Relaxed structures: Cs5AgO2Te

In Cs5AgO2Te, a fraction x of the Cs atoms was replaced by Rb. Every composition used one cell of 9 atoms with 5 of these sites, and the atoms and the lattice relaxed.

Cs4RbAgO2Te (P4/mmm), relaxed in PBEsol (our DFT code):
{"group": "P4/mmm", "cell": {"a": 5.899, "c": 9.498}, "sites": [["Ag", "1b", 0, 0, 0.5], ["Cs", "4i", 0, 0.5, 0.2635], ["O", "2g", 0, 0, 0.2894], ["Rb", "1a", 0, 0, 0], ["Te", "1c", 0.5, 0.5, 0]]}

Cs4RbAgO2Te (P4/mmm), relaxed in GAM (VASP):
{"group": "P4/mmm", "cell": {"a": 6.16, "c": 9.856}, "sites": [["Ag", "1b", 0, 0, 0.5], ["Cs", "4i", 0, 0.5, 0.2621], ["O", "2g", 0, 0, 0.2889], ["Rb", "1a", 0, 0, 0], ["Te", "1c", 0.5, 0.5, 0]]}

Cs4RbAgO2Te (P4/mmm), relaxed in r2SCAN+D4 (our DFT code):
{"group": "P4/mmm", "cell": {"a": 5.952, "c": 9.592}, "sites": [["Ag", "1b", 0, 0, 0.5], ["Cs", "4i", 0, 0.5, 0.2652], ["O", "2g", 0, 0, 0.2901], ["Rb", "1a", 0, 0, 0], ["Te", "1c", 0.5, 0.5, 0]]}

Cs2Rb3AgO2Te (Pmm2), relaxed in PBEsol (our DFT code):
{"group": "Pmm2", "cell": {"a": 5.628, "b": 5.759, "c": 9.729}, "sites": [["Ag", "1a", 0, 0, 0.5038], ["Cs", "1a", 0, 0, 0.9979], ["Cs", "1b", 0, 0.5, 0.2634], ["O", "1a", 0, 0, 0.2985], ["O", "1a", 0, 0, 0.7088], ["Rb", "1b", 0, 0.5, 0.7373], ["Rb", "1c", 0.5, 0, 0.2586], ["Rb", "1c", 0.5, 0, 0.739], ["Te", "1d", 0.5, 0.5, 0.9928]]}

Cs2Rb3AgO2Te (Pmm2), relaxed in GAM (VASP):
{"group": "Pmm2", "cell": {"a": 5.795, "b": 5.97, "c": 10.174}, "sites": [["Ag", "1a", 0, 0, 0.5044], ["Cs", "1a", 0, 0, 0.9967], ["Cs", "1b", 0, 0.5, 0.2643], ["O", "1a", 0, 0, 0.3004], ["O", "1a", 0, 0, 0.7082], ["Rb", "1b", 0, 0.5, 0.7376], ["Rb", "1c", 0.5, 0, 0.2588], ["Rb", "1c", 0.5, 0, 0.738], ["Te", "1d", 0.5, 0.5, 0.9915]]}

Cs2Rb3AgO2Te (Pmm2), relaxed in r2SCAN+D4 (our DFT code):
{"group": "Pmm2", "cell": {"a": 5.654, "b": 5.805, "c": 9.85}, "sites": [["Ag", "1a", 0, 0, 0.5038], ["Cs", "1a", 0, 0, 0.9976], ["Cs", "1b", 0, 0.5, 0.2664], ["O", "1a", 0, 0, 0.2998], ["O", "1a", 0, 0, 0.7075], ["Rb", "1b", 0, 0.5, 0.7363], ["Rb", "1c", 0.5, 0, 0.2583], ["Rb", "1c", 0.5, 0, 0.7383], ["Te", "1d", 0.5, 0.5, 0.9919]]}

CsRb4AgO2Te (P4/mmm), relaxed in PBEsol (our DFT code):
{"group": "P4/mmm", "cell": {"a": 5.628, "c": 9.698}, "sites": [["Ag", "1b", 0, 0, 0.5], ["Cs", "1a", 0, 0, 0], ["O", "2g", 0, 0, 0.2943], ["Rb", "4i", 0, 0.5, 0.2607], ["Te", "1c", 0.5, 0.5, 0]]}

CsRb4AgO2Te (P4/mmm), relaxed in GAM (VASP):
{"group": "P4/mmm", "cell": {"a": 5.801, "c": 10.115}, "sites": [["Ag", "1b", 0, 0, 0.5], ["Cs", "1a", 0, 0, 0], ["O", "2g", 0, 0, 0.295], ["Rb", "4i", 0, 0.5, 0.2607], ["Te", "1c", 0.5, 0.5, 0]]}

CsRb4AgO2Te (P4/mmm), relaxed in r2SCAN+D4 (our DFT code):
{"group": "P4/mmm", "cell": {"a": 5.66, "c": 9.814}, "sites": [["Ag", "1b", 0, 0, 0.5], ["Cs", "1a", 0, 0, 0], ["O", "2g", 0, 0, 0.2956], ["Rb", "4i", 0, 0.5, 0.2614], ["Te", "1c", 0.5, 0.5, 0]]}

Rb5AgO2Te (P4/mmm), relaxed in GAM (VASP):
{"group": "P4/mmm", "cell": {"a": 5.771, "c": 9.852}, "sites": [["Ag", "1b", 0, 0, 0.5], ["O", "2g", 0, 0, 0.2895], ["Rb", "1a", 0, 0, 0], ["Rb", "4i", 0, 0.5, 0.2588], ["Te", "1c", 0.5, 0.5, 0]]}

Rb5AgO2Te (P4/mmm), relaxed in r2SCAN+D4 (our DFT code):
{"group": "P4/mmm", "cell": {"a": 5.636, "c": 9.576}, "sites": [["Ag", "1b", 0, 0, 0.5], ["O", "2g", 0, 0, 0.2903], ["Rb", "1a", 0, 0, 0], ["Rb", "4i", 0, 0.5, 0.2606], ["Te", "1c", 0.5, 0.5, 0]]}
